Monoclinic ReMoVSe5Te from first principles

This crystal was derived from Mo2VSe5Te (Cm; itself made from MoSe2 by substitution) by replacing 50% of the Mo by Re in an ordered pattern.

How was it computed?
VASP relaxed the cell in r2SCAN+D3(BJ), with PBE PAW potentials (V_sv, Se, Mo_sv, Te, Re), a 500 eV cutoff, Gaussian smearing of 0.1 eV. That geometry also served for the hybrid HSE06+D3(BJ) (VASP). A copy was also relaxed with rev-vdW-DF2 (VASP).

Computing times, on virtual CPUs of a shared Intel Xeon server
Method | k-points | One run
r2SCAN+D3(BJ) (VASP) | 10×5×10 | not given
r2SCAN+D3(BJ) (GPAW) | 10×5×10 | 23 min on 8 CPUs
rev-vdW-DF2 (VASP) | 10×5×10 | not given
OFR2 (VASP) | 10×5×10 | not given
HSE06+D3(BJ) (VASP) | 5×3×5 | not given
PBEsol+DMFT (w2dynamics) | 10×6×10 | not given
One run is the wall time to compute the 9-atom cell from scratch, at fixed geometry with those k-points, plus any analysis of its bands, orbitals and charges, which differs between methods. DMFT's k-points and times are for primitive cells, which can have fewer atoms, and one run covers its bands and all the iterations of its loop.

Spin-orbit coupling is left out of the properties listed below, though the crystal holds Re and Te.

Where are the atoms?
The crystal is monoclinic, Cm (No. 8), with a = 16.357 Å, b = 3.321 Å, c = 7.671 Å, β = 114.2°. Its sites are V 2a (0.8920, 0, 0.781); Se 2a (0.8345, 0, 0.427), 2a (0.0539, 0, 0.349), 2a (0.1663, 0, 0.081), 2a (0.3926, 0, 0.021), 2a (0.4976, 0, 0.750); Re 2a (0.5571, 0, 0.107); Mo 2a (0.2199, 0, 0.438); Te 2a (0.7187, 0, 0.714).

What does the calculation predict?
Property | r2SCAN+D3(BJ) | HSE06+D3(BJ) | rev-vdW-DF2
Band gap (eV) | 0.65 | 1.09 | 0.58
Formation energy (eV/atom) | −0.585 | n/a | −0.519
Volume per atom (Å³) | 21.12 | n/a | 21.16
Harmonic-mean electron mass (m_e) | n/a | n/a | 1.142

In r2SCAN+D3(BJ) the gap is indirect; the valence edge is mainly V d and Mo d; the conduction edge is mainly Re d. Dynamical mean-field theory (PBEsol+DMFT in w2dynamics; U = 3.2 eV and J = 0.53 eV on Mo d; U = 4.9 eV and J = 0.64 eV on V d; a static U of 3 eV on Se p and 2 eV on Te p) describes the paramagnet at 600 K. Such results depend on U and J, and a gap is typically 0.6 eV off. The paramagnet is an insulator, whose states are 71% V and Mo d just below the gap and 49% just above. It has a gap of about 0.6 eV and no large unscreened d moment.

What is known of its stability?
Its r2SCAN+D3(BJ) energy of mixing from Mo2VSe5Te and Re2VSe5Te in the Cm structure is −37 meV/atom.